Ca4BiNbS8 (C2/m)

Ca4BiNbS8 was modelled from Ba4SbNbS8 (C2/m; itself made from Ba2HfS4 by substitution) by replacing Ba by Ca, then replacing Sb by Bi.

How was it computed?
We optimised the atoms and lattice with plane-wave PBE, keeping the symmetry. We then ran the hybrid HSE06 on the result. For comparison we relaxed it with the machine-learned potential PET-MAD-S 1.6.

Computing times, on virtual CPUs of a shared Intel Xeon (Granite Rapids) server
Method | k-points | One run
PBE | 6×6×3 | 90 s on 1 CPU
r2SCAN+SOC | 6×6×3 | 9.3 min on 4 CPUs
HSE06 | 4×4×2 | 4.2 min on 6 CPUs
PET-MAD-S 1.6 | n/a | under 1 s on 1 CPU
One run is the wall time to compute the 14-atom cell from scratch, at fixed geometry with those k-points, plus any analysis of its bands, orbitals and charges, which differs between methods.

A machine-learned potential finds that this structure, once disturbed, distorts and gains at least 115 meV per atom. Spin-orbit coupling is left out of the properties listed below, though the crystal holds Bi. The formation energy's elemental references include the S8 molecule.

Where are the atoms?
The crystal is monoclinic (C2/m). Its primitive cell in POSCAR format:
Ca4BiNbS8
1.0
-2.5923 -2.5462 7.1377
2.5923 -2.5462 7.1377
0 9.7089 -0.1158
S Nb Bi Ca
8 1 1 4
Direct
0.072 0.072 0.2719
0.5 0.5 0
0.811 0.811 0.3225
0.1553 0.1553 0.9926
0.928 0.928 0.7281
0.5 0.5 0.5
0.8447 0.8447 0.0074
0.189 0.189 0.6775
0 0 0
0 0 0.5
0.338 0.338 0.1856
0.6322 0.6322 0.3069
0.3678 0.3678 0.6931
0.662 0.662 0.8144

What does the calculation predict?
Property | Method and value
Band gap (eV) | PBE gives 0.00, HSE06 gives 0.32
Formation energy (eV/atom) | PBE gives −1.276, PET-MAD-S 1.6 gives −1.508
Volume per atom (Å³) | PBE gives 25.55, PET-MAD-S 1.6 gives 25.30
Bulk modulus (GPa) | PBE gives 43, PET-MAD-S 1.6 gives 46

It has no band gap in PBE.

What is known of its stability?
At 0 K, PBE finds it unstable, with imaginary vibration at the zone centre (down to 212i cm⁻¹).